Crystal record: Gd2HgSi3 (P6/mmm)

The starting structure is that of Er2PdSi3 (P63/mmc), with Er replaced by Gd, and Pd replaced by Hg.

Method
VASP relaxed the atoms and the lattice in PBE+U, with PBE PAW potentials (Si, Gd, Hg), a 520 eV cutoff, Gaussian smearing of 0.1 eV, U = 6 eV on Gd f and 4×4×3 k-points along the computed cell's own vectors. The spins are collinear and spin–orbit coupling is left out, so no moment has an orbital part. An atom's moment is the part within a sphere round it, so the atoms' moments needn't add up to the cell's. In a test, a search of spin orders like the one below ended with antiparallel spins for three in four known antiferromagnets, and with parallel ones for seven in eight ferromagnets.

Computing times, on virtual CPUs of a shared server
Method | k-points | Work | Runs | Total CPU time
PBE+U (VASP) | 4×4×3 | 1 cell of 24 atoms, relaxed | 7 | 41 h
A total includes any relaxation, mostly from another method's geometry, and further runs for band edges, spin states, other properties or references, whose cells and meshes can differ.

The PBE+U formation energy is against the pure elements, each relaxed by the same method, and has no fitted corrections. In a test on known compounds, such values lay typically 0.05 eV per atom from measured enthalpies, and over 0.18 in one case of ten. It doesn't show whether the crystal is stable against other compounds.

Structure
The crystal is hexagonal (P6/mmm). Its 24-atom cell in fractional coordinates:
a, b, c = 8.403, 8.403, 8.285 Å; α, β, γ = 90°, 90°, 120°
Si 0.3218 0.1609 0.5
Si 0.6782 0.8391 0.5
Si 0.8391 0.1609 0.5
Si 0.6782 0.8391 0
Si 0.1609 0.8391 0.5
Si 0.3218 0.1609 0
Si 0.8391 0.6782 0.5
Si 0.1609 0.8391 0
Si 0.1609 0.3218 0.5
Si 0.8391 0.1609 0
Si 0.1609 0.3218 0
Si 0.8391 0.6782 0
Gd 0 0.5 0.75
Gd 0 0.5 0.25
Gd 0.5 0.5 0.75
Gd 0.5 0.5 0.25
Gd 0.5 0 0.75
Gd 0.5 0 0.25
Gd 0 0 0.75
Gd 0 0 0.25
Hg 0.6667 0.3333 0.5
Hg 0.3333 0.6667 0.5
Hg 0.3333 0.6667 0
Hg 0.6667 0.3333 0

Spin moments in μB, in the same order of atoms:
PBE+U: 0.00 0.00 0.00 0.00 0.00 0.00 0.00 0.00 0.00 0.00 0.00 0.00 6.93 −6.93 6.93 −6.93 −6.94 6.94 −6.91 6.91 0.00 0.00 0.00 0.00

Results
Net spin moment of the 24-atom cell: PBE+U gives 0.00 μB
Formation energy: PBE+U gives −0.465 eV/atom
Volume: PBE+U gives 21.11 Å³ per atom

In PBE+U the state given has antiparallel spins that cancel, and no gap or one of under 0.1 eV. Its spins started with sizes of 7 μB on Gd. The crystal was first relaxed from a start with parallel spins, and two other patterns of signs were then tried at that geometry. The lower lay 12 meV per atom of Gd below the first state, so it was relaxed in its turn and is the one given. The first had parallel spins, with a net moment of 56.69 μB for this cell. An order that wasn't tried may lie lower. The relaxation kept the symmetry of the atoms and their starting spins. Any distortions of under 0.02 Å were then averaged out. The crystal started in the space group P63/mmc and ended in P6/mmm. That change may belong to this one state at 0 K, and need not be seen in a sample.